Relaxed structures: H4SnN2F2

In H4SnN2F2, every N atom was replaced by P or As. Each began in the structure of H4SnN2F2, and the atoms and the lattice relaxed within its symmetry.

H4SnN2F2 (C2/m), relaxed in r2SCAN+D3(BJ) (our DFT code):
{"group": "C2/m", "cell": {"a": 10.679, "b": 3.267, "c": 4.991, "beta": 106.93}, "sites": [["F", "4i", 0.1195, 0, 0.7544], ["H", "4i", 0.1119, 0.5, 0.4399], ["H", "4i", 0.2053, 0.5, 0.228], ["N", "4i", 0.1104, 0.5, 0.2349], ["Sn", "2a", 0, 0, 0]]}

H4SnN2F2 (C2/m), relaxed in rVV10 (our DFT code):
{"group": "C2/m", "cell": {"a": 10.76, "b": 3.324, "c": 5.016, "beta": 106.1}, "sites": [["F", "4i", 0.1214, 0, 0.7476], ["H", "4i", 0.1116, 0.5, 0.4396], ["H", "4i", 0.2054, 0.5, 0.2249], ["N", "4i", 0.1105, 0.5, 0.2339], ["Sn", "2a", 0, 0, 0]]}

H4SnN2F2 (C2/m), relaxed in HSE06+D3(BJ) (our DFT code):
{"group": "C2/m", "cell": {"a": 10.617, "b": 3.257, "c": 5.013, "beta": 105.81}, "sites": [["F", "4i", 0.1203, 0, 0.753], ["H", "4i", 0.1097, 0.5, 0.4327], ["H", "4i", 0.2045, 0.5, 0.2221], ["N", "4i", 0.1092, 0.5, 0.2296], ["Sn", "2a", 0, 0, 0]]}

H4SnN2F2 (C2/m), relaxed in LDA (SIESTA):
{"group": "C2/m", "cell": {"a": 10.439, "b": 3.245, "c": 4.823, "beta": 106.34}, "sites": [["F", "4i", 0.1229, 0, 0.7337], ["H", "4i", 0.1143, 0.5, 0.456], ["H", "4i", 0.214, 0.5, 0.2285], ["N", "4i", 0.1133, 0.5, 0.2374], ["Sn", "2a", 0, 0, 0]]}

H4SnP2F2 (C2/m), relaxed in rVV10 (our DFT code):
{"group": "C2/m", "cell": {"a": 12.304, "b": 4.058, "c": 5.422, "beta": 104.36}, "sites": [["F", "4i", 0.1073, 0, 0.7617], ["H", "4i", 0.1247, 0.5, 0.5202], ["H", "4i", 0.23, 0.5, 0.2399], ["P", "4i", 0.1158, 0.5, 0.2546], ["Sn", "2a", 0, 0, 0]]}

H4SnP2F2 (C2/m), relaxed in HSE06+D3(BJ) (our DFT code):
{"group": "C2/m", "cell": {"a": 12.179, "b": 3.974, "c": 5.446, "beta": 105.23}, "sites": [["F", "4i", 0.1057, 0, 0.7724], ["H", "4i", 0.1233, 0.5, 0.5152], ["H", "4i", 0.2298, 0.5, 0.2432], ["P", "4i", 0.1153, 0.5, 0.2535], ["Sn", "2a", 0, 0, 0]]}

H4SnAs2F2 (C2/m), unstable to distortion according to a learned potential, relaxed in rVV10 (our DFT code):
{"group": "C2/m", "cell": {"a": 12.598, "b": 4.254, "c": 5.413, "beta": 104.46}, "sites": [["As", "4i", 0.1176, 0.5, 0.2601], ["F", "4i", 0.1046, 0, 0.76], ["H", "4i", 0.1324, 0.5, 0.5469], ["H", "4i", 0.2365, 0.5, 0.2402], ["Sn", "2a", 0, 0, 0]]}

H4SnAs2F2 (C2/m), unstable to distortion according to a learned potential, relaxed in HSE06+D3(BJ) (our DFT code):
{"group": "C2/m", "cell": {"a": 12.429, "b": 4.125, "c": 5.474, "beta": 104.99}, "sites": [["As", "4i", 0.1166, 0.5, 0.2562], ["F", "4i", 0.1031, 0, 0.7716], ["H", "4i", 0.128, 0.5, 0.5344], ["H", "4i", 0.2357, 0.5, 0.2425], ["Sn", "2a", 0, 0, 0]]}

H4SnAs2F2 (C2/m), unstable to distortion according to a learned potential, relaxed in LDA (SIESTA):
{"group": "C2/m", "cell": {"a": 11.725, "b": 4.066, "c": 5.362, "beta": 100.38}, "sites": [["As", "4i", 0.1264, 0.5, 0.2339], ["F", "4i", 0.1049, 0, 0.721], ["H", "4i", 0.113, 0.5, 0.5119], ["H", "4i", 0.2373, 0, 0.7555], ["Sn", "2a", 0, 0, 0]]}
